Relaxed structures: RuIr2Cu2Al4

In RuIr2Cu2Al4, one Ru atom in 4 was replaced by Mn or Fe. All runs used one cell of 36 atoms, in which the atoms and the lattice relaxed.

RuIr2Cu2Al4 (C2), relaxed in r2SCAN:
{"group": "C2", "cell": {"a": 5.724, "b": 5.726, "c": 9.112, "beta": 108.29}, "sites": [["Al", "2b", 0, 0.25, 0.5], ["Al", "2b", 0, 0.7502, 0.5], ["Al", "4c", 0.163, 0.75, 0.8266], ["Cu", "4c", 0.17, 0.0001, 0.3397], ["Ir", "4c", 0.1661, 0.2499, 0.8323], ["Ru", "2a", 0, 0.4997, 0]]}

RuIr2Cu2Al4 (C2), relaxed in PBEsol:
{"group": "C2", "cell": {"a": 5.711, "b": 5.71, "c": 9.083, "beta": 108.32}, "sites": [["Al", "2b", 0, 0.25, 0.5], ["Al", "2b", 0, 0.7502, 0.5], ["Al", "4c", 0.1634, 0.75, 0.8271], ["Cu", "4c", 0.1697, 0, 0.3393], ["Ir", "4c", 0.1661, 0.25, 0.8324], ["Ru", "2a", 0, 0.4999, 0]]}

RuIr2Cu2Al4 (C2), relaxed in HSE06:
{"group": "C2", "cell": {"a": 5.734, "b": 5.743, "c": 9.074, "beta": 108.4}, "sites": [["Al", "2b", 0, 0.25, 0.5], ["Al", "2b", 0, 0.7502, 0.5], ["Al", "4c", 0.1643, 0.7501, 0.8294], ["Cu", "4c", 0.1696, 0.0001, 0.3388], ["Ir", "4c", 0.1675, 0.2499, 0.8351], ["Ru", "2a", 0, 0.4997, 0]]}

RuIr2Cu2Al4 (C2), relaxed in HISS:
{"group": "C2", "cell": {"a": 5.695, "b": 5.706, "c": 9.101, "beta": 108.21}, "sites": [["Al", "2b", 0, 0.2501, 0.5], ["Al", "2b", 0, 0.7501, 0.5], ["Al", "4c", 0.1641, 0.7502, 0.829], ["Cu", "4c", 0.1698, 0.0001, 0.3393], ["Ir", "4c", 0.1675, 0.2498, 0.8351], ["Ru", "2a", 0, 0.4997, 0]]}

Mn substituting for Ru in RuIr2Cu2Al4 (C2), 1 in 4, spin-polarized, relaxed in r2SCAN:
36
Lattice="5.6922 5.6902 -0.0001 5.6922 -5.6902 0.0001 0 2.8451 -8.6997" pbc="T T T"
Ru 8.539 2.847 -8.698
Ir 7.086 -1.388 -7.284
Ir 4.299 1.39 -7.275
Al 4.291 -1.397 -7.207
Al 1.423 1.417 -7.201
Al 7.088 1.402 -7.206
Ir 9.956 1.423 -7.22
Al 4.275 4.266 -7.197
Ir 7.12 4.267 -7.212
Cu 5.698 -2.834 -5.757
Cu 2.858 0.006 -5.737
Cu 8.526 -0.006 -5.749
Cu 5.687 2.834 -5.737
Al 1.422 1.43 -4.353
Al 9.966 1.427 -4.383
Al 4.278 -1.423 -4.35
Al 7.106 -1.423 -4.35
Al 4.274 1.418 -4.317
Al 7.115 1.415 -4.347
Al 4.263 4.268 -4.35
Al 7.115 4.268 -4.35
Cu 8.55 2.839 -2.962
Cu 2.834 2.851 -2.951
Cu 5.687 5.701 -2.963
Cu 5.698 -0.011 -2.943
Al 4.291 -1.448 -1.492
Al 1.396 1.443 -1.494
Ir 4.264 1.423 -1.479
Al 7.115 1.428 -1.499
Al 4.275 4.27 -1.503
Ir 7.12 4.269 -1.487
Ir 7.086 -1.457 -1.416
Ir 9.991 1.456 -1.425
Mn 5.689 -2.845 0
Ru 2.846 -0.002 -0.002
Ru 5.693 2.845 0

Mn substituting for Ru in RuIr2Cu2Al4 (C2), 1 in 4, spin-polarized, relaxed in PBEsol:
36
Lattice="5.6871 5.6849 -0.0039 5.6871 -5.6849 0.0039 0 2.8484 -8.6215" pbc="T T T"
Ru 8.524 2.844 -8.61
Ir 7.048 -1.357 -7.285
Ir 4.315 1.37 -7.271
Al 4.276 -1.385 -7.151
Ir 9.953 1.424 -7.156
Al 1.442 1.409 -7.144
Al 7.069 1.414 -7.141
Al 4.284 4.245 -7.138
Ir 7.105 4.271 -7.127
Cu 5.716 -2.809 -5.732
Cu 2.88 0.031 -5.682
Cu 8.501 -0.025 -5.731
Cu 5.66 2.81 -5.676
Al 9.958 1.427 -4.402
Al 4.284 -1.418 -4.309
Al 7.103 -1.418 -4.309
Al 1.426 1.443 -4.321
Al 7.113 1.405 -4.301
Al 4.244 4.267 -4.313
Al 7.109 4.267 -4.313
Al 4.271 1.422 -4.22
Cu 5.716 -0.028 -2.886
Cu 8.567 2.818 -2.939
Cu 2.813 2.873 -2.891
Cu 5.66 5.723 -2.949
Al 4.276 -1.452 -1.467
Al 1.382 1.435 -1.48
Ir 4.266 1.424 -1.466
Al 7.129 1.439 -1.477
Al 4.284 4.289 -1.487
Ir 7.105 4.262 -1.499
Ir 10.002 1.478 -1.351
Ir 7.048 -1.479 -1.332
Mn 5.683 -2.842 0.002
Ru 2.837 0.004 -0.011
Ru 5.685 2.842 -0.002

Mn substituting for Ru in RuIr2Cu2Al4 (C2), 1 in 4, spin-polarized, relaxed in HSE06:
36
Lattice="5.6767 5.673 0.0038 5.6767 -5.673 -0.0038 0 2.8306 -8.782" pbc="T T T"
Ru 2.848 2.83 -8.749
Al 4.26 -1.408 -7.284
Ir 7.095 -1.407 -7.312
Al 1.401 1.408 -7.285
Ir 4.267 1.4 -7.307
Al 7.091 1.409 -7.285
Ir 9.919 1.419 -7.319
Ir 7.118 4.24 -7.321
Al 4.268 4.275 -7.277
Cu 5.662 -2.844 -5.809
Cu 2.826 -0.011 -5.792
Cu 8.519 0.009 -5.787
Cu 5.688 2.844 -5.802
Al 4.264 -1.421 -4.393
Al 7.081 -1.421 -4.393
Al 1.407 1.417 -4.39
Al 4.262 1.411 -4.402
Al 7.084 1.413 -4.392
Al 9.939 1.42 -4.38
Al 4.263 4.252 -4.389
Al 7.092 4.252 -4.389
Cu 5.662 0.002 -2.977
Cu 2.842 2.821 -2.995
Cu 8.503 2.842 -2.99
Cu 5.688 5.66 -2.976
Al 4.26 -1.434 -1.502
Ir 7.095 -1.435 -1.473
Al 1.415 1.422 -1.497
Ir 4.243 1.411 -1.463
Al 7.078 1.422 -1.497
Ir 9.943 1.43 -1.475
Al 4.268 4.228 -1.502
Ir 7.118 4.264 -1.457
Mn 5.68 -2.836 -0.002
Ru 8.525 0.001 -0.034
Ru 5.685 2.836 0.002

Mn substituting for Ru in RuIr2Cu2Al4 (C2), 1 in 4, spin-polarized, relaxed in HISS (doubtful):
36
Lattice="5.6538 5.6583 0.0295 5.6538 -5.6583 -0.0295 0 2.7839 -8.7928" pbc="T T T"
Ru 2.881 2.794 -8.775
Ir 9.9 1.379 -7.362
Ir 7.116 4.188 -7.367
Al 4.245 -1.39 -7.295
Ir 7.1 -1.442 -7.292
Al 1.375 1.438 -7.284
Ir 4.263 1.357 -7.313
Al 7.052 1.397 -7.278
Al 4.211 4.281 -7.247
Cu 5.6 -2.868 -5.813
Cu 2.776 -0.039 -5.825
Cu 8.496 0.028 -5.765
Cu 5.669 2.847 -5.828
Al 4.24 1.386 -4.515
Al 4.218 -1.437 -4.411
Al 7.039 -1.437 -4.411
Al 1.383 1.376 -4.403
Al 7.037 1.408 -4.389
Al 4.258 4.221 -4.382
Al 7.049 4.221 -4.382
Al 9.893 1.398 -4.278
Cu 5.6 -0.007 -3.01
Cu 2.842 2.756 -3.028
Cu 8.429 2.823 -2.967
Cu 5.669 5.595 -2.935
Al 4.245 -1.484 -1.528
Ir 7.1 -1.432 -1.53
Al 7.029 1.346 -1.509
Al 1.399 1.387 -1.515
Ir 9.917 1.426 -1.48
Al 4.211 4.161 -1.516
Ir 4.246 1.405 -1.431
Ir 7.116 4.254 -1.396
Mn 5.71 -2.829 -0.015
Ru 8.535 -0.01 -0.018
Ru 5.692 2.829 0.015

Fe substituting for Ru in RuIr2Cu2Al4 (C2), 1 in 4, spin-polarized, relaxed in r2SCAN:
36
Lattice="5.689 5.6877 0.0028 5.689 -5.6877 -0.0028 0 2.8397 -8.6931" pbc="T T T"
Ru 8.536 2.841 -8.681
Ir 7.084 -1.393 -7.291
Ir 4.298 1.384 -7.284
Al 4.302 -1.379 -7.219
Al 1.423 1.417 -7.194
Al 7.066 1.386 -7.212
Ir 9.952 1.419 -7.215
Al 4.269 4.261 -7.186
Ir 7.119 4.262 -7.205
Cu 5.693 -2.832 -5.758
Cu 2.858 0.005 -5.734
Cu 8.519 -0.007 -5.747
Cu 5.683 2.829 -5.733
Al 9.96 1.423 -4.379
Al 4.276 -1.424 -4.348
Al 7.101 -1.424 -4.348
Al 1.42 1.427 -4.348
Al 4.271 1.417 -4.314
Al 7.109 1.413 -4.345
Al 4.26 4.264 -4.345
Al 7.109 4.264 -4.345
Cu 8.547 2.835 -2.959
Cu 5.683 5.698 -2.957
Cu 5.693 -0.016 -2.938
Cu 2.829 2.847 -2.946
Al 4.302 -1.469 -1.477
Ir 4.263 1.42 -1.478
Al 7.112 1.423 -1.499
Al 1.377 1.454 -1.481
Al 4.269 4.266 -1.504
Ir 7.119 4.266 -1.486
Ir 7.084 -1.455 -1.405
Ir 9.987 1.456 -1.409
Fe 5.693 -2.844 -0.001
Ru 2.847 -0.001 -0.012
Ru 5.692 2.844 0.001

Fe substituting for Ru in RuIr2Cu2Al4 (C2), 1 in 4, spin-polarized, relaxed in PBEsol:
36
Lattice="5.6815 5.6812 0.0007 5.6815 -5.6812 -0.0007 0 2.8395 -8.6278" pbc="T T T"
Ru 8.521 2.84 -8.614
Ir 7.066 -1.382 -7.257
Al 4.299 -1.371 -7.178
Ir 4.297 1.381 -7.247
Al 7.049 1.382 -7.172
Ir 9.94 1.418 -7.161
Al 1.429 1.413 -7.146
Al 4.266 4.25 -7.141
Ir 7.104 4.26 -7.145
Cu 5.695 -2.82 -5.726
Cu 2.864 0.013 -5.694
Cu 8.5 -0.014 -5.718
Cu 5.668 2.817 -5.692
Al 9.947 1.423 -4.363
Al 4.274 -1.421 -4.314
Al 7.094 -1.421 -4.314
Al 1.421 1.43 -4.316
Al 4.265 1.416 -4.265
Al 7.102 1.409 -4.312
Al 4.252 4.26 -4.314
Al 7.101 4.26 -4.314
Cu 5.695 -0.022 -2.902
Cu 8.545 2.827 -2.934
Cu 2.819 2.854 -2.91
Cu 5.668 5.703 -2.935
Al 4.299 -1.471 -1.451
Ir 4.259 1.422 -1.466
Al 7.111 1.427 -1.482
Al 1.368 1.458 -1.456
Al 4.266 4.271 -1.486
Ir 7.104 4.261 -1.482
Ir 7.066 -1.46 -1.371
Ir 9.978 1.459 -1.381
Fe 5.681 -2.841 0
Ru 2.839 0 -0.014
Ru 5.682 2.841 0

Fe substituting for Ru in RuIr2Cu2Al4 (C2), 1 in 4, spin-polarized, relaxed in HSE06:
36
Lattice="5.6835 5.685 0.0093 5.6835 -5.685 -0.0093 0 2.8283 -8.7243" pbc="T T T"
Al 4.279 -1.387 -7.259
Ir 7.086 -1.403 -7.324
Ir 4.295 1.376 -7.315
Ir 9.943 1.411 -7.265
Ir 7.125 4.248 -7.253
Al 1.414 1.413 -7.244
Al 7.067 1.396 -7.25
Al 4.267 4.268 -7.225
Cu 5.681 -2.838 -5.79
Cu 2.847 0.001 -5.756
Cu 8.51 -0.007 -5.77
Cu 5.677 2.831 -5.758
Al 4.272 -1.428 -4.367
Al 7.088 -1.428 -4.367
Al 1.411 1.421 -4.365
Al 7.095 1.407 -4.359
Al 9.951 1.416 -4.4
Al 4.258 4.257 -4.357
Al 7.099 4.257 -4.357
Al 4.267 1.412 -4.324
Cu 2.827 2.836 -2.954
Cu 8.53 2.827 -2.968
Cu 5.677 5.683 -2.957
Cu 5.681 -0.019 -2.944
Al 4.279 -1.47 -1.475
Al 1.384 1.432 -1.474
Ir 4.26 1.418 -1.46
Al 7.098 1.415 -1.48
Al 4.267 4.246 -1.49
Ir 7.125 4.265 -1.462
Ir 7.086 -1.454 -1.41
Ir 9.978 1.452 -1.41
Fe 5.693 -2.843 -0.005
Ru 2.856 0.003 0
Ru 8.539 -0.003 0
Ru 5.696 2.843 0.005
